Crystal record: Ag2ZnSn (Cmmm)

This crystal was modelled from Ag2ZnIn (Cmmm) by replacing In by Sn.

We optimised the atoms and lattice with plane-wave r2SCAN in our DFT code, keeping the symmetry. For comparison we relaxed it with the hybrid HSE06 (our DFT code), PBEsol (our DFT code) and BEEF-vdW (VASP).

Computing times, on virtual CPUs of a shared AMD EPYC server
Method | k-points | One run
r2SCAN (our DFT code) | 7×7×11 | 39 s on 1 CPU
PBEsol (our DFT code) | 7×7×11 | 27 s on 1 CPU
BEEF-vdW (VASP) | 7×7×11 | not given
revTPSS (VASP) | 7×7×11 | not given
HSE06 (our DFT code) | 6×6×9 | 40 s on 2 CPUs
One run is the wall time to compute the 4-atom cell from scratch, at fixed geometry with those k-points, plus any analysis of its bands, orbitals and charges, which differs between methods.

A machine-learned potential finds that this structure, once disturbed, distorts and gains at least 14 meV per atom. HSE06 tends to make a metal's bands too wide and its moments too large, so a GGA is often nearer to measurement. BEEF-vdW is a GGA with nonlocal correlation for dispersion forces, fitted with surface chemistry in mind. The density of states is a broadened average over interpolated bands, and can be 20% or more from the value at the Fermi level itself. A review of the runs doubts the density of states from HSE06 (our DFT code), as the k-mesh, or the interpolation on it, may be too coarse.

The crystal is orthorhombic (Cmmm). Its primitive cell in extended XYZ format, in Å:
4
Lattice="2.9052 -4.3027 0 2.9052 4.3027 0 0 0 3.0002" pbc="T T T"
Zn 2.905 0 1.5
Ag 1.453 2.151 0
Ag 1.453 -2.151 0
Sn 0 0 1.5

At 0 K, r2SCAN finds a vibration that is very soft or unstable, though PBEsol finds no imaginary vibration at the zone centre. In r2SCAN it is unstable against its elements.

Formation energy (eV/atom): r2SCAN gives 0.148, HSE06 gives 0.074, PBEsol gives 0.072, BEEF-vdW gives 0.084
Volume per atom (Å³): r2SCAN gives 18.75, HSE06 gives 19.24, PBEsol gives 18.17, BEEF-vdW gives 20.22
Bulk modulus (GPa): PBEsol gives 87, BEEF-vdW gives 56
Density of states at E_F (states/eV per atom): r2SCAN gives 0.31, HSE06 gives 0.23, PBEsol gives 0.32, BEEF-vdW gives 0.34
Shear modulus (GPa): PBEsol gives 12
Debye temperature from elasticity (K): PBEsol gives 148
Highest phonon at Γ (cm⁻¹): r2SCAN gives 157, HSE06 gives 160, PBEsol gives 164, BEEF-vdW gives 139

It has no band gap in r2SCAN. It has none in HSE06 either. The machine-learned potential MACE-MPA-0 has no result, as it relaxes the crystal to another structure.